Cubic LaPtCdCu from first principles

LaPtCdCu was modelled from EuPdCdZn (F-43m; itself made from EuAg2Cd by substitution) by replacing Zn by Cu, then replacing Eu by La, then replacing Pd by Pt.

PBEsol: plane-wave DFT (VASP), gave the structure
SevenNet-l3i5: machine-learned potential, relaxed for itself

Computing times, on virtual CPUs of a shared server
Method | k-points | One run
PBEsol (VASP) | 10×10×10 | 62 s on 1 CPU
SevenNet-l3i5 | n/a | under 1 s on 1 CPU
One run is the wall time to compute the 4-atom cell from scratch, at fixed geometry with those k-points, plus any analysis of its bands, orbitals and charges, which differs between methods.

A machine-learned potential finds that this structure, once disturbed, distorts and gains at least 68 meV per atom. The density of states is a broadened average over interpolated bands, and can be 20% or more from the value at the Fermi level itself. The Fermi velocity is from interpolated bands, which at times puts it 10 to 20% too low.

data_LaPtCdCu
_symmetry_space_group_name_H-M 'F-43m'
_symmetry_Int_Tables_number 216
_cell_length_a 6.857
_cell_length_b 6.857
_cell_length_c 6.857
_cell_angle_alpha 90
_cell_angle_beta 90
_cell_angle_gamma 90
loop_
_atom_site_label
_atom_site_fract_x
_atom_site_fract_y
_atom_site_fract_z
Cu1 0.25 0.25 0.75
Pt1 0.25 0.25 0.25
Cd1 0 0 0.5
La1 0 0 0

Method | Formation energy (eV/atom) | Volume per atom (Å³) | Density of states at E_F (states/eV per atom) | Mean Fermi velocity (10⁵ m/s)
PBEsol | −0.421 | 20.15 | 0.48 | 6.0
SevenNet-l3i5 | −0.525 | 21.12 | n/a | n/a

It has no band gap in PBEsol.

At 0 K, SevenNet-l3i5 finds a vibration that is very soft or unstable.